Relaxed structures: BaAl2Ge2

In BaAl2Ge2, a fraction x of the Al atoms was replaced by Ni. Every composition used one cell of 10 atoms with 4 of these sites, and the atoms and the lattice relaxed.

BaAl2Ge2 (Fmmm), relaxed in PBEsol (our DFT code):
{"group": "Fmmm", "cell": {"a": 6.004, "b": 6.008, "c": 12.473}, "sites": [["Al", "8f", 0.25, 0.25, 0.25], ["Ba", "4a", 0, 0, 0], ["Ge", "8i", 0, 0, 0.3697]]}

BaAl2Ge2 (Fmmm), relaxed in BEEF-vdW (VASP) (doubtful: it relaxed to a cell whose proportions differ from the given one's by over 8%):
{"group": "Fmmm", "cell": {"a": 5.949, "b": 5.952, "c": 13.619}, "sites": [["Al", "8f", 0.25, 0.25, 0.25], ["Ba", "4a", 0, 0, 0], ["Ge", "8i", 0, 0, 0.3646]]}

BaAl2Ge2 (started in Fmmm), relaxed in r2SCAN (our DFT code) (doubtful: it relaxed to a cell whose proportions differ from the given one's by over 8%):
{"group": "I4/mmm", "cell": {"a": 4.148, "c": 13.82}, "sites": [["Al", "4d", 0, 0.5, 0.25], ["Ba", "2a", 0, 0, 0], ["Ge", "4e", 0, 0, 0.3616]]}

BaAl2Ge2 (Fmmm), relaxed in HSE06 (our DFT code) (doubtful: it relaxed to a cell whose proportions differ from the given one's by over 8%):
{"group": "Fmmm", "cell": {"a": 5.871, "b": 5.871, "c": 13.783}, "sites": [["Al", "8f", 0.25, 0.25, 0.25], ["Ba", "4a", 0, 0, 0], ["Ge", "8i", 0, 0, 0.3626]]}

Ba2Al3NiGe4 (C222), relaxed in r2SCAN (our DFT code) (doubtful: it relaxed to a cell whose proportions differ from the given one's by over 8%):
{"group": "C222", "cell": {"a": 5.796, "b": 13.449, "c": 5.808}, "sites": [["Al", "2a", 0, 0, 0], ["Al", "2b", 0, 0.5, 0], ["Al", "2c", 0, 0.5, 0.5], ["Ba", "4k", 0.25, 0.25, 0.7511], ["Ge", "8l", 0.2376, 0.1107, 0.262], ["Ni", "2d", 0, 0, 0.5]]}

BaAlNiGe2 (F222), relaxed in PBEsol (our DFT code):
{"group": "F222", "cell": {"a": 5.98, "b": 5.981, "c": 11.051}, "sites": [["Al", "4c", 0.25, 0.25, 0.25], ["Ba", "4a", 0, 0, 0], ["Ge", "8g", 0, 0, 0.3711], ["Ni", "4d", 0.25, 0.25, 0.75]]}

BaAlNiGe2 (F222), relaxed in BEEF-vdW (VASP):
{"group": "F222", "cell": {"a": 6.068, "b": 6.073, "c": 11.504}, "sites": [["Al", "4c", 0.25, 0.25, 0.25], ["Ba", "4a", 0, 0, 0], ["Ge", "8g", 0, 0, 0.3677], ["Ni", "4d", 0.25, 0.25, 0.75]]}

BaAlNiGe2 (F222), relaxed in HSE06 (our DFT code):
{"group": "F222", "cell": {"a": 6.043, "b": 6.047, "c": 11.076}, "sites": [["Al", "4c", 0.25, 0.25, 0.25], ["Ba", "4a", 0, 0, 0], ["Ge", "8g", 0, 0, 0.3708], ["Ni", "4d", 0.25, 0.25, 0.75]]}

Ba2AlNi3Ge4 (C222), relaxed in r2SCAN (our DFT code):
{"group": "C222", "cell": {"a": 5.955, "b": 11.929, "c": 5.855}, "sites": [["Al", "2a", 0, 0, 0], ["Ba", "4k", 0.25, 0.25, 0.7546], ["Ge", "8l", 0.2373, 0.4001, 0.2645], ["Ni", "2b", 0, 0.5, 0], ["Ni", "2c", 0, 0.5, 0.5], ["Ni", "2d", 0, 0, 0.5]]}

BaNi2Ge2 (Fmmm), relaxed in PBEsol (our DFT code):
{"group": "Fmmm", "cell": {"a": 5.869, "b": 5.878, "c": 11.265}, "sites": [["Ba", "4a", 0, 0, 0], ["Ge", "8i", 0, 0, 0.344], ["Ni", "8f", 0.25, 0.25, 0.25]]}
